Computed properties of Fe2PtGa3 (P4/mmm)

This crystal was built from Ru2PtGa3 (P4/mmm) by replacing Ru by Fe.

Method
Structure relaxed by PBEsol in the program GPAW. Relaxed separately: the machine-learned potential SevenNet-0 and r2SCAN (VASP).

Computing times, on virtual CPUs of a shared Intel Xeon server
Method | k-points | One run
PBEsol (GPAW) | 12×12×4 | 4.4 min on 4 CPUs
r2SCAN (VASP) | 12×12×4 | not given
SevenNet-0 | n/a | under 1 s on 1 CPU
PBEsol+DMFT (w2dynamics) | 16×16×6 | not given
One run is the wall time to compute the 6-atom cell from scratch, at fixed geometry with those k-points, plus any analysis of its bands, orbitals and charges, which differs between methods. DMFT's k-points and times are for primitive cells, which can have fewer atoms, and one run covers its bands and all the iterations of its loop.

The density of states is a broadened average over interpolated bands, and can be 20% or more from the value at the Fermi level itself. The spins were started parallel, and another order may lie lower.

Structure
The crystal is tetragonal (P4/mmm). Its primitive cell in extended XYZ format, in Å:
6
Lattice="2.9395 0 0 0 2.9395 0 0 0 8.7953" pbc="T T T"
Ga 1.47 1.47 4.398
Ga 1.47 1.47 1.678
Ga 1.47 1.47 7.118
Fe 0 0 2.983
Fe 0 0 5.813
Pt 0 0 0

Properties
Property | Method and value
Formation energy (eV/atom) | PBEsol gives −0.275, SevenNet-0 gives −0.297
Spin moment per atom (μB) | PBEsol gives 0.02, r2SCAN gives 0.72
Volume per atom (Å³) | PBEsol gives 12.67, SevenNet-0 gives 13.42
Bulk modulus (GPa) | SevenNet-0 gives 113
Density of states at E_F (states/eV per atom) | PBEsol gives 0.81, r2SCAN gives 0.45

It has no band gap in PBEsol, and the states at the Fermi level are mainly Fe d. Dynamical mean-field theory (PBEsol+DMFT in w2dynamics; U = 6.6 eV and J = 0.82 eV on Fe d) describes the paramagnet at 600 K. Such results depend on U and J. The paramagnet is a Fermi liquid. It has a mass enhancement of 1.5 and no large unscreened d moment.

Stability
At 0 K, SevenNet-0 finds no imaginary vibration in a supercell of 24 atoms.